Computed properties of Ti4CrMoN6 (C2/m)

Ti4CrMoN6 was built from Ti2CrN3 (Immm; itself made from TiN by substitution) by replacing 50% of the Cr by Mo in an ordered pattern.

Method
The geometry is from PBEsol (420 eV cutoff) under symmetry constraints. Single-point runs followed with r2SCAN. Values from the machine-learned potential MACE-MPA-0 follow a separate relaxation.

Computing times, on virtual CPUs of a shared Intel Xeon (Granite Rapids) server
Method | k-points | One run
PBEsol | 7×7×6 | 3.1 min on 2 CPUs
r2SCAN | 7×7×6 | 2.8 min on 2 CPUs
MACE-MPA-0 | n/a | under 1 s on 1 CPU
One run is the wall time to compute the 12-atom cell from scratch, at fixed geometry with those k-points, plus any analysis of its bands, orbitals and charges, which differs between methods.

A machine-learned potential finds that this structure, once disturbed, distorts and gains at least 6 meV per atom. The density of states is a broadened average over interpolated bands, and can be 20% or more from the value at the Fermi level itself. Bulk Ti4CrMoN6 was computed with parallel spins. At its relaxed geometry under PBEsol, the lower of two antiparallel starts ends within 15 meV per magnetic atom, so the true order is left open.

Structure
Monoclinic, C2/m (No. 12), with a = 5.143 Å, b = 8.912 Å, c = 5.138 Å, β = 109.7°
N 8j (0.258, 0.169, 0.256), 4i (0.740, 0, 0.257)
Ti 4h (0, 0.162, 1/2), 4g (0, 0.339, 0)
Mo 2a (0, 0, 0)
Cr 2d (0, 1/2, 1/2)

Stability
At 0 K, MACE-MPA-0 finds no imaginary vibration at the zone centre.

Properties
Property | Method and value
Formation energy (eV/atom) | PBEsol gives −1.431, MACE-MPA-0 gives −1.304
Spin moment per atom (μB) | PBEsol gives 0.18, r2SCAN gives 0.18
Volume per atom (Å³) | PBEsol gives 9.24, MACE-MPA-0 gives 9.40
Bulk modulus (GPa) | MACE-MPA-0 gives 253
Density of states within 0.4 eV of E_F (states/eV per atom) | PBEsol gives 0.46, r2SCAN gives 0.36

It has no band gap in PBEsol, and the states at the Fermi level are mainly Ti d and Cr d.